Cu2SiGeAs2S2 (R3m)

Cu2SiGeAs2S2 was built from CuGeAsS (R3m) by making a 1 + 1 superlattice of Ge and Si (0001) planes (on the ordered crystal's own axes).

How was it computed?
VASP relaxed the cell in r2SCAN, with PBE PAW potentials (Si, S, Cu, Ge_d, As), a 500 eV cutoff, Gaussian smearing of 0.1 eV. That geometry also served for the hybrid HSE06 (VASP). A copy was also relaxed with PBEsol (VASP).

Computing times, on virtual CPUs of a shared Intel Xeon server
Method | k-points | One run
r2SCAN (VASP) | 12×12×12 | 5.6 min on 16 CPUs
PBEsol (VASP) | 12×12×12 | 2.8 min on 8 CPUs
SCAN+rVV10 (VASP) | 12×12×12 | 11 min on 8 CPUs
HSE06 (VASP) | 7×7×7 | 1.8 h on 16 CPUs
One run is the wall time to compute the 8-atom cell from scratch, at fixed geometry with those k-points, plus any analysis of its bands, orbitals and charges, which differs between methods.

The formation energy's elemental references include the S8 molecule. The density of states is a broadened average over interpolated bands, and can be 20% or more from the value at the Fermi level itself.

Where are the atoms?
data_Cu2SiGeAs2S2
_symmetry_space_group_name_H-M 'R3m'
_symmetry_Int_Tables_number 160
_cell_length_a 3.807
_cell_length_b 3.807
_cell_length_c 37.313
_cell_angle_alpha 90
_cell_angle_beta 90
_cell_angle_gamma 120
loop_
_atom_site_label
_atom_site_fract_x
_atom_site_fract_y
_atom_site_fract_z
S1 0 0 0.6836
S2 0 0 0.1812
Cu1 0 0 0.0002
Cu2 0 0 0.4983
Si1 0 0 0.7402
Ge1 0 0 0.2404
As1 0 0 0.434
As2 0 0 0.9363

What does the calculation predict?
Method | Band gap (eV) | Formation energy (eV/atom) | Volume per atom (Å³) | Density of states within 0.4 eV of E_F (states/eV per atom)
r2SCAN | 0.09 | −0.318 | 19.52 | n/a
HSE06 | 0.76 | n/a | n/a | n/a
PBEsol | 0.00 | −0.254 | 19.26 | 0.09

The r2SCAN gap is so narrow that the bands may be crossed or inverted.

What is known of its stability?
At 0 K, the machine-learned potential MACE-MPA-0 finds no imaginary vibration in a supercell of 32 atoms.